Trigonal Ta3Nb3Te2 from first principles

This crystal was modelled from Nb3Te (Pm-3n) by making a 2 + 2 superlattice of Nb and Ta (111) planes.

How was it computed?
r2SCAN: meta-GGA DFT (our DFT code), gave the structure
HSE06: hybrid DFT (our DFT code), relaxed for itself
PBEsol: plane-wave DFT (our DFT code), relaxed for itself

Computing times, on virtual CPUs of a shared Intel Xeon server
Method | k-points | One run
r2SCAN (our DFT code) | 6×6×6 | 3.4 min on 2 CPUs
r2SCAN (GPAW) | 6×6×6 | not given
PBEsol (our DFT code) | 6×6×6 | 4.7 min on 1 CPU
HSE06 (our DFT code) | 6×6×6 | 2.4 min on 16 CPUs
HSEsol (our DFT code) | 6×6×6 | 3.3 min on 16 CPUs
One run is the wall time to compute the 16-atom cell from scratch, at fixed geometry with those k-points, plus any analysis of its bands, orbitals and charges, which differs between methods.

HSE06 tends to make a metal's bands too wide and its moments too large, so a GGA is often nearer to measurement. The density of states is a broadened average over interpolated bands, and can be 20% or more from the value at the Fermi level itself. The k-mesh alone can make changes of about 3% in the density of states, so its trend here is hardly resolved.

Where are the atoms?
The crystal is trigonal (R-3). Its primitive cell in extended XYZ format, in Å:
16
Lattice="0 -4.3019 -6.0889 3.7256 -2.151 6.0889 -3.7256 -2.151 6.0889" pbc="T T T"
Ta -2.791 -4.854 2.291
Ta 2.791 -3.75 3.798
Ta -1.874 -2.161 3.798
Ta 1.874 -6.443 2.291
Ta -0.917 -6.995 3.798
Ta 0.917 -1.609 2.291
Nb 0.929 -2.677 5.323
Nb -0.929 -5.927 0.765
Nb 1.871 -4.294 0.765
Nb -1.871 -4.31 5.323
Nb -0.943 -2.685 0.765
Nb 0.943 -5.919 5.323
Te 0 0 0
Te 0 -4.302 3.044
Te 0 -4.302 7.595
Te 0 -4.302 -1.506

What does the calculation predict?
Method | Formation energy (eV/atom) | Volume per atom (Å³) | Density of states within 0.4 eV of E_F (states/eV per atom)
r2SCAN | −0.091 | 18.30 | 0.49
HSE06 | −0.176 | 18.06 | 0.42
PBEsol | −0.113 | 17.92 | 0.53

It has no band gap in r2SCAN, and the states at the Fermi level are mainly Nb d and Ta d. It has none in HSE06 or HSEsol either.

What is known of its stability?
At 0 K, the machine-learned potential PET-MAD-S 1.6 finds no imaginary vibration at the zone centre.